Computed properties of GaAlS3 (R32)

This crystal was built from GaAlO3 (R32; itself made from Al2O3 by substitution) by replacing O by S.

The geometry is from PBE (VASP, 520 eV cutoff) under symmetry constraints. Single-point runs followed with the hybrid HSE06@PBE (GPAW). Values from the machine-learned potential MACE-MPA-0+D3(BJ) follow a separate relaxation.

Computing times, on virtual CPUs of a shared server
Method | k-points | One run
PBE (VASP) | 5×5×5 | not given
r2SCAN (VASP) | 5×5×5 | not given
HSE06@PBE (GPAW) | 3×3×3 | 2.6 min on 2 CPUs
MACE-MPA-0+D3(BJ) | n/a | under 1 s on 1 CPU
One run is the wall time to compute the 10-atom cell from scratch, at fixed geometry with those k-points, plus any analysis of its bands, orbitals and charges, which differs between methods.

The HSE06@PBE k-mesh misses a band edge, which was reached by a step of 0.38 eV along the PBE bands. The formation energy's elemental references include the S8 molecule. In PBE, the valence edge lies off the points of symmetry and was only roughly located, which at times puts the hole mass 10% or more off.

data_GaAlS3
_symmetry_space_group_name_H-M 'R32'
_symmetry_Int_Tables_number 155
_cell_length_a 6.144
_cell_length_b 6.144
_cell_length_c 16.632
_cell_angle_alpha 90
_cell_angle_beta 90
_cell_angle_gamma 120
loop_
_atom_site_label
_atom_site_fract_x
_atom_site_fract_y
_atom_site_fract_z
S1 0 0.6905 0
S2 0 0.2971 0.5
Al1 0 0 0.3991
Ga1 0 0 0.1018

Al has 6 S at 2.39 to 2.48 Å; Ga has 6 S at 2.42 to 2.55 Å.

Property | Method and value
Band gap (eV) | PBE gives 1.35, HSE06@PBE gives 2.15
Formation energy (eV/atom) | PBE gives −0.749, MACE-MPA-0+D3(BJ) gives −0.894
Volume per atom (Å³) | PBE gives 18.13, MACE-MPA-0+D3(BJ) gives 17.64
Bulk modulus (GPa) | MACE-MPA-0+D3(BJ) gives 100
Harmonic-mean hole mass (m_e) | PBE gives 0.62

In PBE the gap is indirect; the valence edge is mainly S p.

At 0 K, local-orbital LDA in the program CP2K finds no imaginary vibration at the zone centre.